Lu5ScZn5Si (Cmm2)

Lu5ScZn5Si was built from Sc6Zn5Al (Cmmm) by replacing Al by Si, then replacing 83.3% of the Sc by Lu in an ordered pattern.

How was it computed?
We optimised the atoms and lattice with plane-wave r2SCAN in VASP, keeping the symmetry. For comparison we relaxed it with PBEsol (GPAW) and the machine-learned potential MACE-MPA-0.

Computing times, on virtual CPUs of a shared Intel Xeon server
Method | k-points | One run
r2SCAN (VASP) | 7×7×5 | not given
r2SCAN (GPAW) | 7×7×5 | 23 min on 8 CPUs
PBEsol (GPAW) | 7×7×5 | 7.2 min on 8 CPUs
MACE-MPA-0 | n/a | under 1 s on 1 CPU
One run is the wall time to compute the 12-atom cell from scratch, at fixed geometry with those k-points, plus any analysis of its bands, orbitals and charges, which differs between methods.

The density of states is a broadened average over interpolated bands, and can be 20% or more from the value at the Fermi level itself.

Where are the atoms?
The crystal is orthorhombic, Cmm2 (No. 35), with a = 4.846 Å, b = 14.611 Å, c = 6.843 Å. Its sites are Si 2b (0, 1/2, 0.504); Lu 2a (0, 0, 0.255), 4e (0, 0.3338, 0.250), 4e (0, 0.3361, 0.751); Sc 2a (0, 0, 0.744); Zn 2b (0, 1/2, 0.997), 4e (0, 0.1641, 0.995), 4e (0, 0.1743, 0.504).

What does the calculation predict?
Method | Formation energy (eV/atom) | Volume per atom (Å³) | Bulk modulus (GPa) | Density of states within 0.4 eV of E_F (states/eV per atom)
r2SCAN | −0.431 | 20.19 | n/a | 0.57
PBEsol | −0.397 | 19.56 | n/a | 0.66
MACE-MPA-0 | −0.405 | 20.50 | 67 | n/a

It has no band gap in r2SCAN.

What is known of its stability?
At 0 K, MACE-MPA-0 finds no imaginary vibration in a supercell of 24 atoms. Its r2SCAN energy of mixing from Sc6Zn5Si and Lu6Zn5Si in the Cmmm structure is +6 meV/atom.